Crystal record: LiBiHf2O6 (R3)

LiBiHf2O6 was built from LiBiTi2O6 (R3) by replacing Ti by Hf.

PBEsol: plane-wave DFT (VASP), gave the structure
MACE-MPA-0: machine-learned potential, relaxed for itself

Computing times, on virtual CPUs of a shared server
Method | k-points | One run
PBEsol (VASP) | 6×6×6 | 2.4 min on 1 CPU
MACE-MPA-0 | n/a | under 1 s on 1 CPU
One run is the wall time to compute the 10-atom cell from scratch, at fixed geometry with those k-points, plus any analysis of its bands, orbitals and charges, which differs between methods.

Spin-orbit coupling is left out of the properties listed below, though the crystal holds Bi. In PBEsol, the valence edge lies off the points of symmetry and was only roughly located, which at times puts the hole mass 10% or more off.

Band gap (eV): PBEsol gives 3.05
Formation energy (eV/atom): PBEsol gives −2.787, MACE-MPA-0 gives −2.846
Volume per atom (Å³): PBEsol gives 12.76, MACE-MPA-0 gives 13.41
Harmonic-mean electron mass (m_e): PBEsol gives 0.618
Harmonic-mean hole mass (m_e): PBEsol gives 2.24

In PBEsol the gap is indirect; the valence edge is mainly O p; the conduction edge is mainly Bi p and O p.

At 0 K, MACE-MPA-0 finds it unstable against strain.

{"space_group": "R3 (No. 146, hexagonal axes)", "abc_angstrom": [5.58, 5.58, 14.202], "angles": [90, 90, 120], "sites": [["Li", "3a", 0, 0, 0.3023], ["O", "9b", 0.2612, 0.3501, 0.0781], ["O", "9b", 0.4104, 0.0219, 0.242], ["Hf", "3a", 0, 0, 0.0079], ["Hf", "3a", 0, 0, 0.5094], ["Bi", "3a", 0, 0, 0.786]]}

Li has 6 O at 2.23 to 2.39 Å; Hf has 6 O at 2.02 to 2.14 Å; Bi has 6 O at 2.37 to 2.38 Å.